Monoclinic CoNi2 from first principles

The starting structure is that of Ni (Fm-3m), with 1/3 of the Ni replaced by Co in one ordered arrangement.

Method
VASP relaxed the cell in PBEsol, with PBE PAW potentials (Co, Ni), a 450 eV cutoff, Gaussian smearing of 0.1 eV. A copy was also relaxed with the machine-learned potential PET-OMat-S.

Computing times, on virtual CPUs of a shared AMD EPYC server
Method | k-points | One run
PBEsol (VASP) | 15×9×15 | 3.5 min on 16 CPUs
PET-OMat-S | n/a | under 1 s on 1 CPU
One run is the wall time to compute the 6-atom cell from scratch, at fixed geometry with those k-points, plus any analysis of its bands, orbitals and charges, which differs between methods.

The density of states is a broadened average over interpolated bands, and can be 20% or more from the value at the Fermi level itself. The spins were started parallel, and another order may lie lower.

Properties
Property | Method and value
Formation energy (eV/atom) | PBEsol gives 0.004, PET-OMat-S gives 0.004
Spin moment per atom (μB) | PBEsol gives 0.97
Volume per atom (Å³) | PBEsol gives 10.37, PET-OMat-S gives 10.78
Bulk modulus (GPa) | PET-OMat-S gives 189
Density of states at E_F (states/eV per atom) | PBEsol gives 1.21

It has no band gap in PBEsol, and the states at the Fermi level are mainly Ni d and Co d.

Experiment
A sample of this composition has been made, with a cell that fits Fm-3m (Nesterov et al., 2022).

Stability
At 0 K, PET-OMat-S finds no imaginary vibration in a supercell of 48 atoms.

Structure
data_CoNi2
_symmetry_space_group_name_H-M 'C2/m'
_symmetry_Int_Tables_number 12
_cell_length_a 12.711
_cell_length_b 2.443
_cell_length_c 4.251
_cell_angle_alpha 90
_cell_angle_beta 109.46
_cell_angle_gamma 90
loop_
_atom_site_label
_atom_site_fract_x
_atom_site_fract_y
_atom_site_fract_z
Co1 0.1687 0 0.5021
Ni1 0.6665 0 0.0004
Ni2 0 0 0
Ni3 0 0.5 0.5